Relaxed structures: Ga4Al2N3P3

In Ga4Al2N3P3, one P atom in 9 (site 1 of 3) was replaced by S or Ge. All runs used one cell of 36 atoms, in which the atoms and the lattice relaxed.

Ga4Al2N3P3 (P3m1), relaxed in PBE (VASP):
{"group": "P3m1", "cell": {"a": 3.521, "c": 17.498}, "sites": [["Al", "1b", "1/3", "2/3", 0.1718], ["Al", "1c", "2/3", "1/3", 0.6969], ["Ga", "1b", "1/3", "2/3", 0.5037], ["Ga", "1b", "1/3", "2/3", 0.8353], ["Ga", "1c", "2/3", "1/3", 0.3123], ["Ga", "1c", "2/3", "1/3", 0.9793], ["N", "1b", "1/3", "2/3", 0.7224], ["N", "1c", "2/3", "1/3", 0.1984], ["N", "1c", "2/3", "1/3", 0.865], ["P", "1b", "1/3", "2/3", 0.0358], ["P", "1b", "1/3", "2/3", 0.369], ["P", "1c", "2/3", "1/3", 0.5601]]}

Ga4Al2N3P3 (P3m1), relaxed in r2SCAN (GPAW):
{"group": "P3m1", "cell": {"a": 3.504, "c": 17.455}, "sites": [["Al", "1b", "1/3", "2/3", 0.1715], ["Al", "1c", "2/3", "1/3", 0.6975], ["Ga", "1b", "1/3", "2/3", 0.504], ["Ga", "1b", "1/3", "2/3", 0.8355], ["Ga", "1c", "2/3", "1/3", 0.312], ["Ga", "1c", "2/3", "1/3", 0.9786], ["N", "1b", "1/3", "2/3", 0.7225], ["N", "1c", "2/3", "1/3", 0.1978], ["N", "1c", "2/3", "1/3", 0.8644], ["P", "1b", "1/3", "2/3", 0.0358], ["P", "1b", "1/3", "2/3", 0.3694], ["P", "1c", "2/3", "1/3", 0.561]]}

S substituting for P (site 1 of 3) in Ga4Al2N3P3 (P3m1), 1 in 9, spin-polarized, relaxed in PBE (VASP):
{"group": "P31m", "cell": {"a": 6.099, "c": 17.614}, "sites": [["Al", "1a", 0, 0, 0.8312], ["Al", "2b", "1/3", "2/3", 0.8308], ["Al", "3c", 0, 0.6657, 0.3003], ["Ga", "1a", 0, 0, 0.1642], ["Ga", "1a", 0, 0, 0.4858], ["Ga", "2b", "1/3", "2/3", 0.1639], ["Ga", "2b", "1/3", "2/3", 0.4956], ["Ga", "3c", 0, 0.6618, 0.6911], ["Ga", "3c", 0, 0.6666, 0.0222], ["N", "1a", 0, 0, 0.2775], ["N", "2b", "1/3", "2/3", 0.277], ["N", "3c", 0, 0.6668, 0.1356], ["N", "3c", 0, 0.6693, 0.8022], ["P", "1a", 0, 0, 0.9656], ["P", "2b", "1/3", "2/3", 0.6309], ["P", "2b", "1/3", "2/3", 0.9654], ["P", "3c", 0, 0.6601, 0.4383], ["S", "1a", 0, 0, 0.6296]]}

S substituting for P (site 1 of 3) in Ga4Al2N3P3 (P3m1), 1 in 9, spin-polarized, relaxed in r2SCAN (GPAW):
{"group": "P31m", "cell": {"a": 6.065, "c": 17.571}, "sites": [["Al", "1a", 0, 0, 0.8316], ["Al", "2b", "1/3", "2/3", 0.8312], ["Al", "3c", 0, 0.6658, 0.3001], ["Ga", "1a", 0, 0, 0.1642], ["Ga", "1a", 0, 0, 0.4866], ["Ga", "2b", "1/3", "2/3", 0.1639], ["Ga", "2b", "1/3", "2/3", 0.4952], ["Ga", "3c", 0, 0.6626, 0.691], ["Ga", "3c", 0, 0.6666, 0.0227], ["N", "1a", 0, 0, 0.2773], ["N", "2b", "1/3", "2/3", 0.2769], ["N", "3c", 0, 0.6668, 0.1362], ["N", "3c", 0, 0.669, 0.8028], ["P", "1a", 0, 0, 0.9654], ["P", "2b", "1/3", "2/3", 0.6304], ["P", "2b", "1/3", "2/3", 0.9651], ["P", "3c", 0, 0.6608, 0.4374], ["S", "1a", 0, 0, 0.6291]]}

Ge substituting for P (site 1 of 3) in Ga4Al2N3P3 (P3m1), 1 in 9, relaxed in PBE (VASP):
{"group": "P31m", "cell": {"a": 6.078, "c": 17.673}, "sites": [["Al", "1a", 0, 0, 0.828], ["Al", "2b", "1/3", "2/3", 0.8307], ["Al", "3c", 0, 0.6647, 0.3022], ["Ga", "1a", 0, 0, 0.1651], ["Ga", "1a", 0, 0, 0.4899], ["Ga", "2b", "1/3", "2/3", 0.1642], ["Ga", "2b", "1/3", "2/3", 0.4965], ["Ga", "3c", 0, 0.6673, 0.6913], ["Ga", "3c", 0, 0.6681, 0.0217], ["Ge", "1a", 0, 0, 0.6249], ["N", "1a", 0, 0, 0.277], ["N", "2b", "1/3", "2/3", 0.2759], ["N", "3c", 0, 0.6625, 0.8041], ["N", "3c", 0, 0.6675, 0.1345], ["P", "1a", 0, 0, 0.9635], ["P", "2b", "1/3", "2/3", 0.6311], ["P", "2b", "1/3", "2/3", 0.9654], ["P", "3c", 0, 0.662, 0.4375]]}

Ge substituting for P (site 1 of 3) in Ga4Al2N3P3 (P3m1), 1 in 9, relaxed in r2SCAN (GPAW):
{"group": "P31m", "cell": {"a": 6.047, "c": 17.615}, "sites": [["Al", "1a", 0, 0, 0.8286], ["Al", "2b", "1/3", "2/3", 0.8308], ["Al", "3c", 0, 0.6651, 0.3015], ["Ga", "1a", 0, 0, 0.1647], ["Ga", "1a", 0, 0, 0.4914], ["Ga", "2b", "1/3", "2/3", 0.164], ["Ga", "2b", "1/3", "2/3", 0.4961], ["Ga", "3c", 0, 0.6679, 0.0221], ["Ga", "3c", 0, 0.6684, 0.6913], ["Ge", "1a", 0, 0, 0.6255], ["N", "1a", 0, 0, 0.2769], ["N", "2b", "1/3", "2/3", 0.2759], ["N", "3c", 0, 0.663, 0.8045], ["N", "3c", 0, 0.6673, 0.1351], ["P", "1a", 0, 0, 0.9636], ["P", "2b", "1/3", "2/3", 0.6308], ["P", "2b", "1/3", "2/3", 0.9652], ["P", "3c", 0, 0.663, 0.4368]]}
